Relaxed structures: Sr2Zn3O5

In Sr2Zn3O5 at 4 GPa, every Sr atom was replaced by Mg, Cd or Ba. Each began in the structure of Sr2Zn3O5, and the atoms and the lattice relaxed at 4 GPa within its symmetry.

Ba2Zn3O5 (Immm), at 4 GPa, relaxed in PBE (VASP):
{"group": "Immm", "cell": {"a": 3.628, "b": 4.273, "c": 18.545}, "sites": [["Ba", "4i", 0, 0, 0.3896], ["O", "2d", 0, 0.5, 0], ["O", "4i", 0, 0, 0.1063], ["O", "4j", 0, 0.5, 0.2344], ["Zn", "2a", 0, 0, 0], ["Zn", "4i", 0, 0, 0.2145]]}
